Relaxed structures: Ga4AlAs5

A uniaxial stress strained Ga4AlAs5 along [010]. Positive strain is tensile. Indices refer to the conventional cell of the ordered crystal (Imm2). On the cubic axes of the simpler crystal in which Al and Ga aren't told apart, [010] is of the type <110>. The atoms and the rest of the lattice relaxed, so that the only stress is the imposed one.

Ga4AlAs5 (Imm2), +0.75% uniaxial strain along [010], relaxed in r2SCAN (VASP):
{"group": "Imm2", "cell": {"a": 4.01, "b": 20.181, "c": 5.651}, "sites": [["Al", "2b", 0, 0.5, 0.9996], ["As", "2a", 0, 0, 0.2499], ["As", "4d", 0, 0.2, 0.2499], ["As", "4d", 0, 0.4, 0.2491], ["Ga", "4d", 0, 0.1002, 0.0004], ["Ga", "4d", 0, 0.2999, 0.0008]]}

Ga4AlAs5 (Imm2), +0.75% uniaxial strain along [010], relaxed in PBEsol (GPAW):
{"group": "Imm2", "cell": {"a": 4.025, "b": 20.261, "c": 5.666}, "sites": [["Al", "2b", 0, 0.5, 0.0003], ["As", "2a", 0, 0, 0.7495], ["As", "4d", 0, 0.2, 0.7502], ["As", "4d", 0, 0.4002, 0.7511], ["Ga", "4d", 0, 0.1, 0.9996], ["Ga", "4d", 0, 0.2999, 0.9992]]}

Ga4AlAs5 (Imm2), +1.5% uniaxial strain along [010], relaxed in r2SCAN (VASP):
{"group": "Imm2", "cell": {"a": 4.009, "b": 20.331, "c": 5.633}, "sites": [["Al", "2b", 0, 0.5, 0.9999], ["As", "2a", 0, 0, 0.7506], ["As", "4d", 0, 0.2, 0.7505], ["As", "4d", 0, 0.4, 0.7514], ["Ga", "4d", 0, 0.1002, 0.9991], ["Ga", "4d", 0, 0.2999, 0.9987]]}

Ga4AlAs5 (Imm2), +1.5% uniaxial strain along [010], relaxed in PBEsol (GPAW):
{"group": "Imm2", "cell": {"a": 4.024, "b": 20.412, "c": 5.646}, "sites": [["Al", "2b", 0, 0.5, 0.9996], ["As", "2a", 0, 0, 0.7499], ["As", "4d", 0, 0.1999, 0.7508], ["As", "4d", 0, 0.4001, 0.7517], ["Ga", "4d", 0, 0.1, 0.9991], ["Ga", "4d", 0, 0.2999, 0.9987]]}

Ga4AlAs5 (Imm2), +2.25% uniaxial strain along [010], relaxed in r2SCAN (VASP):
{"group": "Imm2", "cell": {"a": 4.009, "b": 20.481, "c": 5.614}, "sites": [["Al", "2b", 0, 0.5, 0.0006], ["As", "2a", 0, 0, 0.249], ["As", "4d", 0, 0.2, 0.249], ["As", "4d", 0, 0.4, 0.248], ["Ga", "4d", 0, 0.1002, 0.0014], ["Ga", "4d", 0, 0.2999, 0.0018]]}

Ga4AlAs5 (Imm2), +2.25% uniaxial strain along [010], relaxed in PBEsol (GPAW):
{"group": "Imm2", "cell": {"a": 4.024, "b": 20.563, "c": 5.625}, "sites": [["Al", "2b", 0, 0.5, 0.999], ["As", "2a", 0, 0, 0.7504], ["As", "4d", 0, 0.1999, 0.7513], ["As", "4d", 0, 0.4001, 0.7523], ["Ga", "4d", 0, 0.1, 0.9986], ["Ga", "4d", 0, 0.2999, 0.9982]]}

Ga4AlAs5 (Imm2), +2.25% uniaxial strain along [010], other dimensions held, relaxed in r2SCAN (VASP):
{"group": "Imm2", "cell": {"a": 4.01, "b": 20.481, "c": 5.672}, "sites": [["Al", "2b", 0, 0.5, 0.9994], ["As", "2a", 0, 0, 0.7509], ["As", "4d", 0, 0.2, 0.7509], ["As", "4d", 0, 0.4, 0.7518], ["Ga", "4d", 0, 0.1002, 0.9988], ["Ga", "4d", 0, 0.2999, 0.9984]]}

Ga4AlAs5 (Imm2), +2.25% uniaxial strain along [010], other dimensions held, relaxed in PBEsol (GPAW):
{"group": "Imm2", "cell": {"a": 4.025, "b": 20.563, "c": 5.687}, "sites": [["Al", "2b", 0, 0.5, 0.9992], ["As", "2a", 0, 0, 0.7504], ["As", "4d", 0, 0.2, 0.7512], ["As", "4d", 0, 0.4001, 0.7521], ["Ga", "4d", 0, 0.1, 0.9986], ["Ga", "4d", 0, 0.2999, 0.9983]]}
